Relaxed structures: CaTa2O6

In CaTa2O6, every Ta atom was replaced by V, Nb or Sb. Each began in the structure of CaTa2O6, and the atoms and the lattice relaxed within its symmetry.

CaV2O6 (P4/mmm), unstable to distortion according to a learned potential, relaxed in PBEsol (VASP):
{"group": "P4/mmm", "cell": {"a": 3.685, "c": 7.455}, "sites": [["Ca", "1a", 0, 0, 0], ["O", "1c", 0.5, 0.5, 0], ["O", "1d", 0.5, 0.5, 0.5], ["O", "4i", 0, 0.5, 0.24], ["V", "2h", 0.5, 0.5, 0.2616]]}

CaV2O6 (P4/mmm), unstable to distortion according to a learned potential, relaxed in r2SCAN (VASP):
{"group": "P4/mmm", "cell": {"a": 3.69, "c": 7.481}, "sites": [["Ca", "1a", 0, 0, 0], ["O", "1c", 0.5, 0.5, 0], ["O", "1d", 0.5, 0.5, 0.5], ["O", "4i", 0, 0.5, 0.2402], ["V", "2h", 0.5, 0.5, 0.2625]]}

CaNb2O6 (P4/mmm), unstable to distortion according to a learned potential, relaxed in PBEsol (VASP):
{"group": "P4/mmm", "cell": {"a": 3.902, "c": 7.879}, "sites": [["Ca", "1a", 0, 0, 0], ["Nb", "2h", 0.5, 0.5, 0.2571], ["O", "1c", 0.5, 0.5, 0], ["O", "1d", 0.5, 0.5, 0.5], ["O", "4i", 0, 0.5, 0.2258]]}

CaNb2O6 (P4/mmm), unstable to distortion according to a learned potential, relaxed in r2SCAN (VASP):
{"group": "P4/mmm", "cell": {"a": 3.911, "c": 7.905}, "sites": [["Ca", "1a", 0, 0, 0], ["Nb", "2h", 0.5, 0.5, 0.2577], ["O", "1c", 0.5, 0.5, 0], ["O", "1d", 0.5, 0.5, 0.5], ["O", "4i", 0, 0.5, 0.2261]]}

CaSb2O6 (P4/mmm), unstable to distortion according to a learned potential, relaxed in HSE06 (VASP):
{"group": "P4/mmm", "cell": {"a": 3.881, "c": 7.813}, "sites": [["Ca", "1a", 0, 0, 0], ["O", "1c", 0.5, 0.5, 0], ["O", "1d", 0.5, 0.5, 0.5], ["O", "4i", 0, 0.5, 0.2203], ["Sb", "2h", 0.5, 0.5, 0.2575]]}

CaSb2O6 (P4/mmm), unstable to distortion according to a learned potential, relaxed in PBEsol (VASP):
{"group": "P4/mmm", "cell": {"a": 3.902, "c": 7.866}, "sites": [["Ca", "1a", 0, 0, 0], ["O", "1c", 0.5, 0.5, 0], ["O", "1d", 0.5, 0.5, 0.5], ["O", "4i", 0, 0.5, 0.2145], ["Sb", "2h", 0.5, 0.5, 0.2568]]}

CaSb2O6 (P4/mmm), unstable to distortion according to a learned potential, relaxed in r2SCAN (VASP):
{"group": "P4/mmm", "cell": {"a": 3.884, "c": 7.827}, "sites": [["Ca", "1a", 0, 0, 0], ["O", "1c", 0.5, 0.5, 0], ["O", "1d", 0.5, 0.5, 0.5], ["O", "4i", 0, 0.5, 0.2191], ["Sb", "2h", 0.5, 0.5, 0.2574]]}

CaV2O6 (P4/mmm), held on the lattice of CaTa2O6, relaxed in HSE06 (VASP):
{"group": "P4/mmm", "cell": {"a": 3.908, "c": 7.885}, "sites": [["Ca", "1a", 0, 0, 0], ["O", "1c", 0.5, 0.5, 0], ["O", "1d", 0.5, 0.5, 0.5], ["O", "4i", 0, 0.5, 0.2429], ["V", "2h", 0.5, 0.5, 0.2652]]}

CaV2O6 (P4/mmm), held on the lattice of CaTa2O6, relaxed in PBEsol (VASP):
{"group": "P4/mmm", "cell": {"a": 3.913, "c": 7.89}, "sites": [["Ca", "1a", 0, 0, 0], ["O", "1c", 0.5, 0.5, 0], ["O", "1d", 0.5, 0.5, 0.5], ["O", "4i", 0, 0.5, 0.2403], ["V", "2h", 0.5, 0.5, 0.2629]]}

CaV2O6 (P4/mmm), held on the lattice of CaTa2O6, relaxed in r2SCAN (VASP):
{"group": "P4/mmm", "cell": {"a": 3.917, "c": 7.906}, "sites": [["Ca", "1a", 0, 0, 0], ["O", "1c", 0.5, 0.5, 0], ["O", "1d", 0.5, 0.5, 0.5], ["O", "4i", 0, 0.5, 0.2402], ["V", "2h", 0.5, 0.5, 0.2637]]}
